Relaxed structures: MoRuSe2Te2

Hydrostatic pressure was applied to MoRuSe2Te2. The atoms and the lattice relaxed at each pressure.

MoRuSe2Te2 (P2/m), at 1 GPa, relaxed in PBE (GPAW):
{"group": "P2/m", "cell": {"a": 5.533, "b": 3.632, "c": 6.453, "beta": 92.82}, "sites": [["Mo", "1a", 0, 0, 0], ["Ru", "1h", 0.5, 0.5, 0.5], ["Se", "2n", 0.2922, 0.5, 0.143], ["Te", "2m", 0.2112, 0, 0.6402]]}

MoRuSe2Te2 (P2/m), at 2 GPa, relaxed in PBE (GPAW):
{"group": "P2/m", "cell": {"a": 5.519, "b": 3.614, "c": 6.437, "beta": 92.81}, "sites": [["Mo", "1a", 0, 0, 0], ["Ru", "1h", 0.5, 0.5, 0.5], ["Se", "2n", 0.2936, 0.5, 0.1425], ["Te", "2m", 0.2104, 0, 0.6403]]}

MoRuSe2Te2 (P2/m), at 4 GPa, relaxed in PBE (GPAW):
{"group": "P2/m", "cell": {"a": 5.496, "b": 3.579, "c": 6.408, "beta": 92.8}, "sites": [["Mo", "1a", 0, 0, 0], ["Ru", "1h", 0.5, 0.5, 0.5], ["Se", "2n", 0.2961, 0.5, 0.1417], ["Te", "2m", 0.209, 0, 0.6406]]}
